Relaxed structures: PbBi

The outermost plane of Pb on both faces of a (001) film of PbBi was replaced by Ge, Cd or Sn. The film has 8 atoms in its cell. They relaxed, at the in-plane lattice that an earlier step gave it.

A (001) film of PbBi, about 13 Å thick, relaxed in PBEsol (GPAW):
8
Lattice="4.5322 0 0 0 4.5322 0 0 0 22.611" pbc="T T F"
Pb 0 2.266 5.965
Bi 2.266 0 6.95
Bi 0 2.266 9.068
Pb 2.266 0 10.096
Pb 0 2.266 12.515
Bi 2.266 0 13.543
Bi 0 2.266 15.661
Pb 2.266 0 16.646

A (001) film of PbBi, about 13 Å thick, with Ge for the outermost Pb, relaxed in PBEsol (GPAW):
8
Lattice="4.5322 0 0 0 4.5322 0 0 0 23.7364" pbc="T T F"
Bi 2.266 0 7.281
Ge 0 2.266 7.295
Bi 0 2.266 10.074
Pb 2.266 0 10.368
Pb 0 2.266 13.368
Bi 2.266 0 13.663
Ge 2.266 0 16.441
Bi 0 2.266 16.455

A (001) film of PbBi, about 13 Å thick, with Cd for the outermost Pb, relaxed in PBEsol (GPAW):
8
Lattice="4.5322 0 0 0 4.5322 0 0 0 23.7364" pbc="T T F"
Bi 2.266 0 7.193
Cd 0 2.266 7.205
Bi 0 2.266 10.152
Pb 2.266 0 10.297
Pb 0 2.266 13.44
Bi 2.266 0 13.585
Cd 2.266 0 16.532
Bi 0 2.266 16.543

A (001) film of PbBi, about 13 Å thick, with Sn for the outermost Pb, relaxed in PBEsol (GPAW):
8
Lattice="4.5322 0 0 0 4.5322 0 0 0 23.7364" pbc="T T F"
Bi 2.266 0 6.662
Sn 0 2.266 7.469
Pb 2.266 0 9.742
Bi 0 2.266 10.46
Bi 2.266 0 13.277
Pb 0 2.266 13.994
Sn 2.266 0 16.268
Bi 0 2.266 17.075
